Relaxed structures: HfNbV2O8

In HfNbV2O8, the spins of the V atoms were started parallel, alternating in sign from one plane of V to the next, or absent. Indices refer to the conventional cell of the ordered crystal (C2/m). The atoms, the lattice and the sizes of the moments relaxed in each state.

HfNbV2O8 (C2/m), spins ferromagnetic, unstable to distortion according to a learned potential, relaxed in PBE (VASP):
{"group": "C2/m", "cell": {"a": 9.385, "b": 6.153, "c": 4.695, "beta": 90.33}, "sites": [["Hf", "2b", 0, 0.5, 0], ["Nb", "2a", 0, 0, 0], ["O", "4i", 0.155, 0.5, 0.32], ["O", "4i", 0.1555, 0, 0.3017], ["O", "8j", 0.0996, 0.2401, 0.8], ["V", "4f", 0.25, 0.25, 0.5]]}

HfNbV2O8 (started in C2/m), spins alternating (110) planes, relaxed in PBE (VASP):
{"group": "P-1", "cell": {"a": 4.687, "b": 5.586, "c": 5.643, "alpha": 113.39, "beta": 90.26, "gamma": 90.36}, "sites": [["Hf", "1g", 0, 0.5, 0.5], ["Nb", "1a", 0, 0, 0], ["O", "2i", 0.2017, 0.1427, 0.3382], ["O", "2i", 0.2022, 0.6578, 0.8603], ["O", "2i", 0.2981, 0.1559, 0.8467], ["O", "2i", 0.3175, 0.664, 0.353], ["V", "1e", 0.5, 0.5, 0], ["V", "1f", 0.5, 0, 0.5]]}

HfNbV2O8 (C2/m), no spin, relaxed in PBE (VASP):
{"group": "C2/m", "cell": {"a": 9.43, "b": 6.057, "c": 4.71, "beta": 90.06}, "sites": [["Hf", "2b", 0, 0.5, 0], ["Nb", "2a", 0, 0, 0], ["O", "4i", 0.1547, 0.5, 0.6829], ["O", "4i", 0.1554, 0, 0.6977], ["O", "8j", 0.1009, 0.2408, 0.2037], ["V", "4f", 0.25, 0.25, 0.5]]}
